Crystal record: Ru2Co2Ni3 (Cmmm)

Ru2Co2Ni3 was derived from Fe2Co2Ni3 (Cmmm) by replacing Fe by Ru.

Method
Structure relaxed by r2SCAN in our DFT code. Also run on that structure: the hybrid HSE06 (our DFT code). Relaxed separately: PBEsol (our DFT code).

Computing times, on virtual CPUs of a shared AMD EPYC server
Method | k-points | One run
r2SCAN (our DFT code) | 15×9×9 | 2.7 min on 2 CPUs
r2SCAN (VASP) | 15×9×9 | not given
PBEsol (our DFT code) | 15×9×9 | 2.8 min on 1 CPU
HSE06 (our DFT code) | 12×7×7 | 76 s on 16 CPUs
PBEsol+DMFT (w2dynamics) | 14×10×10 | not given
One run is the wall time to compute the 7-atom cell from scratch, at fixed geometry with those k-points, plus any analysis of its bands, orbitals and charges, which differs between methods. DMFT's k-points and times are for primitive cells, which can have fewer atoms, and one run covers its bands and all the iterations of its loop.

A machine-learned potential finds that this structure, once disturbed, distorts and gains at least 55 meV per atom. r2SCAN tends to overstate a metal's moments. HSE06 tends to make a metal's bands too wide and its moments too large, so a GGA is often nearer to measurement. The density of states is a broadened average over interpolated bands, and can be 20% or more from the value at the Fermi level itself. Bulk Ru2Co2Ni3 was computed with parallel spins. At its relaxed geometry under PBEsol, one antiparallel start ends within 15 meV per magnetic atom, so the true order is left open. That test may not hold for r2SCAN, which finds much larger moments.

Structure
data_Ru2Co2Ni3
_symmetry_space_group_name_H-M 'Cmmm'
_symmetry_Int_Tables_number 65
_cell_length_a 3.857
_cell_length_b 17.213
_cell_length_c 2.495
_cell_angle_alpha 90
_cell_angle_beta 90
_cell_angle_gamma 90
loop_
_atom_site_label
_atom_site_fract_x
_atom_site_fract_y
_atom_site_fract_z
Ru1 0 0.0754 0
Co1 0 0.2163 0
Ni1 0 0.5 0.5
Ni2 0 0.3498 0.5

Properties
Property | r2SCAN | HSE06 | PBEsol
Formation energy (eV/atom) | 0.159 | n/a | 0.182
Spin moment per atom (μB) | 1.23 | 1.46 | 0.67
Volume per atom (Å³) | 11.84 | n/a | 11.42
Density of states at E_F (states/eV per atom) | 0.90 | 0.31 | 1.39

It has no band gap in r2SCAN, and the states at the Fermi level are mainly Ru d, Ni d and Co d. It has none in HSE06 either. Dynamical mean-field theory (PBEsol+DMFT in w2dynamics; U = 7.3 eV and J = 0.88 eV on Co d; U = 8.5 eV and J = 0.93 eV on Ni d; U = 4.7 eV and J = 0.62 eV on Ru d) describes the paramagnet at 600 K. Such results depend on U and J. The paramagnet is a Fermi liquid. It has a mass enhancement of 2.2 and unscreened d moments of up to 1.0 μB.

Stability
At 0 K, the machine-learned potential SevenNet-0 finds it unstable, with imaginary vibration at the zone centre (down to 80i cm⁻¹). In r2SCAN it is unstable against its elements.